Orthorhombic Ba2Sn3 from first principles

Ba2Sn3 was modelled from Ba2Ge3 (Imm2) by replacing Ge by Sn.

How was it computed?
We optimised the atoms and lattice with plane-wave PBEsol in VASP, keeping the symmetry. We then ran r2SCAN (VASP) on the result. For comparison we relaxed it with the machine-learned potential MACE-MPA-0.

Computing times, on virtual CPUs of a shared server
Method | k-points | One run
PBEsol (VASP) | 9×9×9 | 6.9 min on 4 CPUs
r2SCAN (VASP) | 9×9×9 | 12 min on 2 CPUs
MACE-MPA-0 | n/a | under 1 s on 1 CPU
One run is the wall time to compute the 5-atom cell from scratch, at fixed geometry with those k-points, plus any analysis of its bands, orbitals and charges, which differs between methods.

An atom moved by 1.0 Å as the cell relaxed, so its bonds may not be those that it was built with. The cell's proportions changed by 53% as it relaxed. A machine-learned potential finds that this structure, once disturbed, distorts and gains at least 5 meV per atom. The density of states is a broadened average over interpolated bands, and can be 20% or more from the value at the Fermi level itself.

Where are the atoms?
The crystal is orthorhombic (Immm). Its primitive cell in JSON:
{"lattice_angstrom": [[-2.5153, 5.2538, 3.2673], [2.5153, -5.2538, 3.2673], [2.5153, 5.2538, -3.2673]], "species": ["Sn", "Sn", "Sn", "Ba", "Ba"], "fractional": [[0.3025, 0.3025, 0.0], [0.7635, 0.7635, 0.0], [0.033, 0.533, 0.5], [0.3293, 0.033, 0.2963], [0.7366, 0.033, 0.7037]]}

What does the calculation predict?
Property | Method and value
Formation energy (eV/atom) | PBEsol gives −0.620, MACE-MPA-0 gives −0.586
Volume per atom (Å³) | PBEsol gives 34.54, MACE-MPA-0 gives 36.12
Bulk modulus (GPa) | MACE-MPA-0 gives 29
Density of states at E_F (states/eV per atom) | PBEsol gives 0.57, r2SCAN gives 0.50
Highest phonon at Γ (cm⁻¹) | MACE-MPA-0 gives 112

It has no band gap in PBEsol.

What is known of its stability?
At 0 K, local-orbital PBE in the program CP2K finds no imaginary vibration at the zone centre.